Relaxed structures: Li2SiS3

In Li2SiS3, a fraction x of the S atoms was replaced by Se. Every composition used one cell of 12 atoms with 6 of these sites, and the atoms and the lattice relaxed.

Li2SiS3 (Cmc21), relaxed in PBEsol (VASP):
{"group": "Cmc2_1", "cell": {"a": 11.583, "b": 6.745, "c": 5.91}, "sites": [["Li", "8b", 0.1652, 0.1533, 0.5126], ["S", "4a", 0, 0.3586, 0.6459], ["S", "8b", 0.1525, 0.1933, 0.1093], ["Si", "4a", 0, 0.336, 0.0209]]}

Li2SiS3 (Cmc21), relaxed in LDA (GPAW):
{"group": "Cmc2_1", "cell": {"a": 11.439, "b": 6.661, "c": 5.871}, "sites": [["Li", "8b", 0.1651, 0.1532, 0.512], ["S", "4a", 0, 0.3561, 0.6443], ["S", "8b", 0.1538, 0.1923, 0.111], ["Si", "4a", 0, 0.3355, 0.0203]]}

Li2SiS3 (Cmc21), relaxed in r2SCAN (GPAW):
{"group": "Cmc2_1", "cell": {"a": 11.655, "b": 6.779, "c": 5.983}, "sites": [["Li", "8b", 0.1653, 0.1539, 0.5105], ["S", "4a", 0, 0.3607, 0.65], ["S", "8b", 0.1513, 0.1938, 0.1088], ["Si", "4a", 0, 0.3363, 0.0219]]}

Li4Si2SeS5 (Cm), relaxed in r2SCAN (GPAW):
{"group": "Cm", "cell": {"a": 6.821, "b": 11.64, "c": 6.129, "beta": 91.03}, "sites": [["Li", "4b", 0.1529, 0.1652, 0.4936], ["Li", "4b", 0.3522, 0.3273, 0.9994], ["S", "2a", 0.3591, 0, 0.3441], ["S", "4b", 0.1889, 0.1515, 0.8886], ["S", "4b", 0.3057, 0.3477, 0.3865], ["Se", "2a", 0.1481, 0.5, 0.8519], ["Si", "2a", 0.1641, 0.5, 0.4669], ["Si", "2a", 0.3293, 0, 0.9796]]}

Li4Si2SeS5 (Cm), relaxed in LDA (SIESTA):
{"group": "Cm", "cell": {"a": 6.707, "b": 11.428, "c": 6.014, "beta": 91.12}, "sites": [["Li", "4b", 0.1522, 0.1642, 0.4902], ["Li", "4b", 0.3537, 0.3272, 0.9979], ["S", "2a", 0.3534, 0, 0.3512], ["S", "4b", 0.187, 0.1546, 0.885], ["S", "4b", 0.3072, 0.3444, 0.3849], ["Se", "2a", 0.1537, 0.5, 0.8601], ["Si", "2a", 0.1653, 0.5, 0.4697], ["Si", "2a", 0.3275, 0, 0.9821]]}

Li4Si2Se3S3 (P1), relaxed in LDA (GPAW):
12
Lattice="5.985 -3.4642 0.0072 5.943 3.3921 0.0005 0.0038 -0.006 5.9072" pbc="T T T"
Li 4.101 -2.372 0.023
S 5.923 0.919 2.144
Se 7.795 -2.148 2.313
S 4.155 -2.094 2.359
Li 10.036 -1.055 2.777
Li 7.915 2.236 2.769
Si 5.916 -1.137 2.883
S 5.932 -1.022 5.094
Se 7.86 2.009 5.273
Se 4.122 2.094 5.258
Li 7.859 -2.395 5.725
Si 5.966 1.026 5.842

Li4Si2Se3S3 (P1), relaxed in r2SCAN (GPAW):
12
Lattice="6.1062 -3.527 0.0052 6.0627 3.4525 -0.0043 0.0004 -0.0083 6.0297" pbc="T T T"
Li 4.178 -2.405 0.02
S 6.045 0.901 2.146
Se 7.922 -2.178 2.373
S 4.271 -2.125 2.407
Li 10.236 -1.083 2.848
Li 8.083 2.269 2.839
Si 6.034 -1.154 2.926
S 6.044 -1.012 5.157
Se 7.981 2.033 5.394
Se 4.231 2.12 5.382
Li 8.018 -2.432 5.856
Si 6.08 1.034 5.948

Li4Si2Se5S (Cm), relaxed in r2SCAN (GPAW):
{"group": "Cm", "cell": {"a": 7.078, "b": 12.281, "c": 6.223, "beta": 91.01}, "sites": [["Li", "4b", 0.1533, 0.1653, 0.0111], ["Li", "4b", 0.3421, 0.3423, 0.5176], ["S", "2a", 0.1378, 0.5, 0.6506], ["Se", "2a", 0.3552, 0, 0.1429], ["Se", "4b", 0.198, 0.1536, 0.6092], ["Se", "4b", 0.307, 0.3473, 0.1083], ["Si", "2a", 0.1615, 0.5, 0.0111], ["Si", "2a", 0.3448, 0, 0.5242]]}

Li4Si2Se5S (Cm), relaxed in LDA (SIESTA):
{"group": "Cm", "cell": {"a": 6.967, "b": 12.089, "c": 6.078, "beta": 91.06}, "sites": [["Li", "4b", 0.1525, 0.1658, 0.0153], ["Li", "4b", 0.3425, 0.3426, 0.5231], ["S", "2a", 0.143, 0.5, 0.6414], ["Se", "2a", 0.3499, 0, 0.1327], ["Se", "4b", 0.1963, 0.1565, 0.6102], ["Se", "4b", 0.3089, 0.3446, 0.1111], ["Si", "2a", 0.1634, 0.5, 0.0072], ["Si", "2a", 0.3435, 0, 0.5204]]}

Li2SiSe3 (Cmc21), relaxed in LDA (GPAW):
{"group": "Cmc2_1", "cell": {"a": 11.986, "b": 6.997, "c": 6.245}, "sites": [["Li", "8b", 0.1645, 0.1506, 0.5088], ["Se", "4a", 0, 0.3495, 0.6429], ["Se", "8b", 0.1568, 0.1919, 0.1147], ["Si", "4a", 0, 0.3369, 0.0207]]}

Li2SiSe3 (Cmc21), relaxed in r2SCAN (GPAW):
{"group": "Cmc2_1", "cell": {"a": 12.242, "b": 7.128, "c": 6.368}, "sites": [["Li", "8b", 0.1648, 0.1523, 0.5076], ["Se", "4a", 0, 0.3544, 0.6485], ["Se", "8b", 0.154, 0.1929, 0.1122], ["Si", "4a", 0, 0.3374, 0.0225]]}
